Relaxed structures: Cd4S3Se

The amount of Al in Cd4S3Se was varied, by putting it in place of one Cd atom (site 2 of 4) in cells of 32 and 8 atoms. In each cell the atoms and the lattice relaxed.

Cd4S3Se (P3m1), relaxed in LDA (CP2K):
{"group": "P3m1", "cell": {"a": 4.144, "c": 13.543}, "sites": [["Cd", "1a", 0, 0, 0.257], ["Cd", "1a", 0, 0, 0.7472], ["Cd", "1c", "2/3", "1/3", 0.5021], ["Cd", "1c", "2/3", "1/3", 0.992], ["S", "1a", 0, 0, 0.5613], ["S", "1c", "2/3", "1/3", 0.3161], ["S", "1c", "2/3", "1/3", 0.8065], ["Se", "1a", 0, 0, 0.0639]]}

Al substituting for Cd (site 2 of 4) in Cd4S3Se (P3m1), 6.25% Al, relaxed in r2SCAN (VASP):
{"group": "P3m1", "cell": {"a": 8.397, "c": 13.742}, "sites": [["Al", "1a", 0, 0, 0.9928], ["Cd", "1a", 0, 0, 0.5027], ["Cd", "1c", "2/3", "1/3", 0.2651], ["Cd", "1c", "2/3", "1/3", 0.7406], ["Cd", "3d", 0.0038, 0.5019, 0.502], ["Cd", "3d", 0.165, 0.33, 0.2562], ["Cd", "3d", 0.1667, 0.3333, 0.7496], ["Cd", "3d", 0.5039, 0.0077, 0.9892], ["S", "1a", 0, 0, 0.3166], ["S", "1a", 0, 0, 0.8264], ["S", "1c", "2/3", "1/3", 0.556], ["S", "3d", 0.0044, 0.5022, 0.3144], ["S", "3d", 0.1657, 0.3315, 0.5643], ["S", "3d", 0.5014, 0.0028, 0.8057], ["Se", "1c", "2/3", "1/3", 0.0696], ["Se", "3d", 0.1557, 0.3113, 0.0566]]}

Al substituting for Cd (site 2 of 4) in Cd4S3Se (P3m1), 6.25% Al, relaxed in PBEsol (VASP):
{"group": "P3m1", "cell": {"a": 8.324, "c": 13.64}, "sites": [["Al", "1a", 0, 0, 0.9924], ["Cd", "1a", 0, 0, 0.5028], ["Cd", "1c", "2/3", "1/3", 0.2651], ["Cd", "1c", "2/3", "1/3", 0.7408], ["Cd", "3d", 0.0036, 0.5018, 0.502], ["Cd", "3d", 0.1651, 0.3302, 0.2565], ["Cd", "3d", 0.1667, 0.3335, 0.7494], ["Cd", "3d", 0.5039, 0.0077, 0.9888], ["S", "1a", 0, 0, 0.3168], ["S", "1a", 0, 0, 0.8242], ["S", "1c", "2/3", "1/3", 0.5562], ["S", "3d", 0.0042, 0.5021, 0.3147], ["S", "3d", 0.1658, 0.3317, 0.5642], ["S", "3d", 0.5014, 0.0028, 0.8055], ["Se", "1c", "2/3", "1/3", 0.0699], ["Se", "3d", 0.157, 0.314, 0.0575]]}

Al substituting for Cd (site 2 of 4) in Cd4S3Se (P3m1), 6.25% Al, relaxed in LDA (CP2K):
{"group": "P3m1", "cell": {"a": 8.266, "c": 13.577}, "sites": [["Al", "1a", 0, 0, 0.9927], ["Cd", "1a", 0, 0, 0.5024], ["Cd", "1c", "2/3", "1/3", 0.264], ["Cd", "1c", "2/3", "1/3", 0.7408], ["Cd", "3d", 0.0036, 0.5018, 0.5017], ["Cd", "3d", 0.1651, 0.3302, 0.2554], ["Cd", "3d", 0.1666, 0.3332, 0.7494], ["Cd", "3d", 0.5037, 0.0073, 0.9895], ["S", "1a", 0, 0, 0.3167], ["S", "1a", 0, 0, 0.8249], ["S", "1c", "2/3", "1/3", 0.5565], ["S", "3d", 0.0043, 0.5021, 0.3146], ["S", "3d", 0.1658, 0.3316, 0.5644], ["S", "3d", 0.5014, 0.0028, 0.8062], ["Se", "1c", "2/3", "1/3", 0.0699], ["Se", "3d", 0.1571, 0.3142, 0.0576]]}

Al substituting for Cd (site 2 of 4) in Cd4S3Se (P3m1), 25% Al, relaxed in r2SCAN (VASP):
8
Lattice="2.112 -3.6581 0 -4.224 0 0 0 0 -13.2153" pbc="T T T"
Al 0 -2.439 -13.16
S 0 -2.439 -10.869
Cd 0 0 -10.003
S 0 0 -7.467
Cd 0 -2.439 -6.645
S 0 -2.439 -4.071
Cd 0 0 -3.326
Se 0 0 -0.571

Al substituting for Cd (site 2 of 4) in Cd4S3Se (P3m1), 25% Al, relaxed in PBEsol (VASP):
8
Lattice="2.0984 -3.6345 0 -4.1967 0 0 0 0 -13.0941" pbc="T T T"
Al 0 -2.423 -13.043
S 0 -2.423 -10.747
Cd 0 0 -9.91
S 0 0 -7.392
Cd 0 -2.423 -6.587
S 0 -2.423 -4.035
Cd 0 0 -3.306
Se 0 0 -0.579

Al substituting for Cd (site 2 of 4) in Cd4S3Se (P3m1), 25% Al, relaxed in LDA (CP2K):
8
Lattice="2.0841 -3.6098 0 -4.1682 0 0 0 0 -13.042" pbc="T T T"
Al 0 -2.407 -12.997
S 0 -2.407 -10.716
Cd 0 0 -9.868
S 0 0 -7.364
Cd 0 -2.407 -6.557
S 0 -2.407 -4.019
Cd 0 0 -3.276
Se 0 0 -0.579
